Relaxed structures: Ta5Au

Films of Ta5Au with (100) faces were cut to different thicknesses. Each has the bulk's composition, and bare surfaces. The in-plane lattice was held at the bulk's, and all atoms relaxed.

Ta5Au (Cmmm), relaxed in r2SCAN:
{"group": "Cmmm", "cell": {"a": 3.437, "b": 13.451, "c": 4.614}, "sites": [["Au", "2c", 0, 0.5, 0.5], ["Ta", "2a", 0, 0, 0], ["Ta", "4i", 0, 0.334, 0], ["Ta", "4j", 0, 0.1669, 0.5]]}

Ta5Au (Cmmm), relaxed in PBEsol:
{"group": "Cmmm", "cell": {"a": 3.423, "b": 13.361, "c": 4.575}, "sites": [["Au", "2c", 0, 0.5, 0.5], ["Ta", "2a", 0, 0, 0], ["Ta", "4i", 0, 0.3342, 0], ["Ta", "4j", 0, 0.1669, 0.5]]}

The (100) surface of Ta5Au (Cmmm), 3.4 Å film, relaxed in r2SCAN:
12
Lattice="13.448 0 0 0 4.6125 0 0 0 14.7146" pbc="T T F"
Ta 6.724 0 6.217
Ta 4.164 2.306 6.445
Ta 9.284 2.306 6.445
Ta 1.895 0 6.783
Ta 11.553 0 6.783
Au 0 2.306 7.087
Au 6.724 2.306 7.627
Ta 4.829 0 7.931
Ta 8.619 0 7.931
Ta 2.56 2.306 8.269
Ta 10.888 2.306 8.269
Ta 0 0 8.498

The (100) surface of Ta5Au (Cmmm), 3.4 Å film, relaxed in PBEsol:
12
Lattice="13.3617 0 0 0 4.5743 0 0 0 14.7146" pbc="T T F"
Ta 6.681 0 6.272
Ta 4.16 2.287 6.45
Ta 9.202 2.287 6.45
Ta 1.931 0 6.767
Ta 11.43 0 6.767
Au 0 2.287 7.035
Au 6.681 2.287 7.679
Ta 4.75 0 7.948
Ta 8.612 0 7.948
Ta 2.521 2.287 8.264
Ta 10.841 2.287 8.264
Ta 0 0 8.442

The (100) surface of Ta5Au (Cmmm), 5.1 Å film, relaxed in r2SCAN:
18
Lattice="13.448 0 0 0 4.6125 0 0 0 16.4291" pbc="T T F"
Ta 6.724 0 6.296
Ta 4.634 2.306 6.537
Ta 8.814 2.306 6.537
Au 0 2.306 6.669
Ta 2.383 0 6.788
Ta 11.065 0 6.788
Ta 0 0 8.215
Ta 4.721 0 8.215
Ta 8.727 0 8.215
Ta 2.417 2.306 8.215
Au 6.724 2.306 8.215
Ta 11.031 2.306 8.215
Ta 2.383 0 9.641
Ta 11.065 0 9.641
Au 0 2.306 9.76
Ta 4.634 2.306 9.892
Ta 8.814 2.306 9.892
Ta 6.724 0 10.133

The (100) surface of Ta5Au (Cmmm), 5.1 Å film, relaxed in PBEsol:
18
Lattice="13.3617 0 0 0 4.5743 0 0 0 16.4291" pbc="T T F"
Ta 6.681 0 6.332
Ta 4.583 2.287 6.549
Ta 8.778 2.287 6.549
Au 0 2.287 6.656
Ta 2.352 0 6.776
Ta 11.01 0 6.776
Ta 0 0 8.215
Ta 4.666 0 8.215
Ta 8.696 0 8.215
Ta 2.371 2.287 8.215
Au 6.681 2.287 8.215
Ta 10.991 2.287 8.215
Ta 2.352 0 9.653
Ta 11.01 0 9.653
Au 0 2.287 9.774
Ta 4.583 2.287 9.88
Ta 8.778 2.287 9.88
Ta 6.681 0 10.097

The (100) surface of Ta5Au (Cmmm), 6.9 Å film, relaxed in r2SCAN:
24
Lattice="13.448 0 0 0 4.6125 0 0 0 18.1437" pbc="T T F"
Au 0 2.306 6.262
Ta 2.602 0 6.561
Ta 6.724 0 6.64
Ta 10.846 0 6.561
Ta 4.819 2.306 6.719
Ta 8.629 2.306 6.719
Ta 0 0 7.733
Ta 2.373 2.306 7.965
Ta 11.075 2.306 7.965
Ta 4.63 0 8.469
Ta 8.818 0 8.469
Au 6.724 2.306 8.731
Au 0 2.306 9.413
Ta 2.094 0 9.675
Ta 11.354 0 9.675
Ta 4.351 2.306 10.179
Ta 9.097 2.306 10.179
Ta 6.724 0 10.411
Ta 1.905 2.306 11.424
Ta 11.543 2.306 11.424
Ta 0 0 11.504
Ta 4.122 0 11.583
Ta 9.326 0 11.583
Au 6.724 2.306 11.882

The (100) surface of Ta5Au (Cmmm), 6.9 Å film, relaxed in PBEsol:
24
Lattice="13.3617 0 0 0 4.5743 0 0 0 18.1437" pbc="T T F"
Au 0 2.287 6.283
Ta 2.585 0 6.57
Ta 6.681 0 6.637
Ta 10.777 0 6.57
Ta 4.788 2.287 6.717
Ta 8.574 2.287 6.717
Ta 0 0 7.752
Ta 2.354 2.287 7.977
Ta 11.008 2.287 7.977
Ta 4.599 0 8.466
Ta 8.763 0 8.466
Au 6.681 2.287 8.713
Au 0 2.287 9.431
Ta 2.082 0 9.678
Ta 11.28 0 9.678
Ta 4.327 2.287 10.166
Ta 9.035 2.287 10.166
Ta 6.681 0 10.391
Ta 1.893 2.287 11.427
Ta 11.468 2.287 11.427
Ta 0 0 11.507
Ta 4.096 0 11.573
Ta 9.265 0 11.573
Au 6.681 2.287 11.861
